Relaxed structures: CsLuS2

In CsLuS2, every Lu atom was replaced by Gd, Dy or Er. Each began in the structure of CsLuS2, and the atoms and the lattice relaxed within its symmetry.

CsLuS2 (R-3m), relaxed in PBEsol (our DFT code):
{"group": "R-3m", "cell": {"a": 3.951, "c": 23.721}, "sites": [["Cs", "3a", 0, 0, 0], ["Lu", "3b", 0, 0, 0.5], ["S", "6c", 0, 0, 0.227]]}

CsLuS2 (R-3m), relaxed in mBEEF (VASP):
{"group": "R-3m", "cell": {"a": 4.033, "c": 24.317}, "sites": [["Cs", "3a", 0, 0, 0], ["Lu", "3b", 0, 0, 0.5], ["S", "6c", 0, 0, 0.2248]]}

CsLuS2 (R-3m), relaxed in HSE06 (our DFT code):
{"group": "R-3m", "cell": {"a": 4.019, "c": 24.028}, "sites": [["Cs", "3a", 0, 0, 0], ["Lu", "3b", 0, 0, 0.5], ["S", "6c", 0, 0, 0.2264]]}

CsGdS2 (R-3m), spin-polarized, relaxed in PBEsol (our DFT code):
{"group": "R-3m", "cell": {"a": 4.081, "c": 23.773}, "sites": [["Cs", "3a", 0, 0, 0], ["Gd", "3b", 0, 0, 0.5], ["S", "6c", 0, 0, 0.2281]]}

CsGdS2 (R-3m), spin-polarized, relaxed in r2SCAN (VASP):
{"group": "R-3m", "cell": {"a": 4.133, "c": 24.209}, "sites": [["Cs", "3a", 0, 0, 0], ["Gd", "3b", 0, 0, 0.5], ["S", "6c", 0, 0, 0.2276]]}

CsGdS2 (R-3m), spin-polarized, relaxed in HSE06 (our DFT code):
{"group": "R-3m", "cell": {"a": 4.143, "c": 24.119}, "sites": [["Cs", "3a", 0, 0, 0], ["Gd", "3b", 0, 0, 0.5], ["S", "6c", 0, 0, 0.2277]]}

CsDyS2 (R-3m), spin-polarized, relaxed in PBEsol (our DFT code):
{"group": "R-3m", "cell": {"a": 4.035, "c": 23.754}, "sites": [["Cs", "3a", 0, 0, 0], ["Dy", "3b", 0, 0, 0.5], ["S", "6c", 0, 0, 0.2275]]}

CsDyS2 (R-3m), spin-polarized, relaxed in HSE06 (our DFT code):
{"group": "R-3m", "cell": {"a": 4.083, "c": 24.187}, "sites": [["Cs", "3a", 0, 0, 0], ["Dy", "3b", 0, 0, 0.5], ["S", "6c", 0, 0, 0.2274]]}

CsErS2 (R-3m), spin-polarized, relaxed in PBEsol (our DFT code):
{"group": "R-3m", "cell": {"a": 4.038, "c": 23.545}, "sites": [["Cs", "3a", 0, 0, 0], ["Er", "3b", 0, 0, 0.5], ["S", "6c", 0, 0, 0.2267]]}

CsErS2 (R-3m), spin-polarized, relaxed in mBEEF (VASP):
{"group": "R-3m", "cell": {"a": 4.103, "c": 24.16}, "sites": [["Cs", "3a", 0, 0, 0], ["Er", "3b", 0, 0, 0.5], ["S", "6c", 0, 0, 0.2258]]}

CsErS2 (R-3m), spin-polarized, relaxed in HSE06 (our DFT code):
{"group": "R-3m", "cell": {"a": 4.07, "c": 24.018}, "sites": [["Cs", "3a", 0, 0, 0], ["Er", "3b", 0, 0, 0.5], ["S", "6c", 0, 0, 0.2267]]}

CsDyS2 (R-3m), held on the lattice of CsLuS2, spin-polarized, relaxed in PBEsol (our DFT code):
{"group": "R-3m", "cell": {"a": 3.951, "c": 23.72}, "sites": [["Cs", "3a", 0, 0, 0], ["Dy", "3b", 0, 0, 0.5], ["S", "6c", 0, 0, 0.2286]]}

CsDyS2 (R-3m), held on the lattice of CsLuS2, spin-polarized, relaxed in HSE06 (our DFT code):
{"group": "R-3m", "cell": {"a": 4.019, "c": 24.032}, "sites": [["Cs", "3a", 0, 0, 0], ["Dy", "3b", 0, 0, 0.5], ["S", "6c", 0, 0, 0.2283]]}
